Relaxed structures: La4PTeSe2

Superlattices of La4PTeSe2 and Y4PTeSe2 were built with (001) interfaces. Each has n planes of La and then n of Y, and n was varied. Indices refer to the conventional cell of the ordered crystal (P2/m). Each stands free: its atoms and lattice relaxed, so the two kinds of layer share one in-plane lattice. The two pure crystals are given unstrained, in the same structure.

La4PTeSe2 (P2/m), relaxed in PBEsol (Quantum ESPRESSO):
{"group": "P2/m", "cell": {"a": 7.426, "b": 4.298, "c": 7.568, "beta": 109.23}, "sites": [["La", "2m", 0.2566, 0, 0.7721], ["La", "2n", 0.2433, 0.5, 0.2301], ["P", "1a", 0, 0, 0], ["Se", "1e", 0.5, 0.5, 0], ["Se", "1g", 0.5, 0, 0.5], ["Te", "1f", 0, 0.5, 0.5]]}

La2Y2PTeSe2 (Pm), 1 + 1 superlattice, relaxed in PBEsol (Quantum ESPRESSO):
{"group": "Pm", "cell": {"a": 7.195, "b": 4.162, "c": 7.407, "beta": 109.04}, "sites": [["La", "1a", 0.2598, 0, 0.7753], ["La", "1b", 0.7546, 0.5, 0.7713], ["P", "1a", 0.0048, 0, 0.0132], ["Se", "1a", 0.4939, 0, 0.4807], ["Se", "1b", 0.5067, 0.5, 0.0221], ["Te", "1b", 0.9953, 0.5, 0.487], ["Y", "1a", 0.7469, 0, 0.2243], ["Y", "1b", 0.2379, 0.5, 0.2261]]}

La2Y2PTeSe2 (P2/m), 2 + 2 superlattice, relaxed in PBEsol (Quantum ESPRESSO):
{"group": "P2/m", "cell": {"a": 7.193, "b": 4.163, "c": 14.211, "beta": 99.56}, "sites": [["La", "2m", 0.3726, 0, 0.1192], ["La", "2n", 0.1269, 0.5, 0.8797], ["P", "1a", 0, 0, 0], ["P", "1g", 0.5, 0, 0.5], ["Se", "1e", 0.5, 0.5, 0], ["Se", "1f", 0, 0.5, 0.5], ["Se", "2m", 0.2433, 0, 0.733], ["Te", "2n", 0.2543, 0.5, 0.2645], ["Y", "2m", 0.1349, 0, 0.3945], ["Y", "2n", 0.3712, 0.5, 0.607]]}

Y4PTeSe2 (P2/m), relaxed in PBEsol (Quantum ESPRESSO):
{"group": "P2/m", "cell": {"a": 7.009, "b": 4.053, "c": 7.189, "beta": 109.15}, "sites": [["P", "1a", 0, 0, 0], ["Se", "1e", 0.5, 0.5, 0], ["Se", "1g", 0.5, 0, 0.5], ["Te", "1f", 0, 0.5, 0.5], ["Y", "2m", 0.256, 0, 0.7799], ["Y", "2n", 0.2389, 0.5, 0.2235]]}
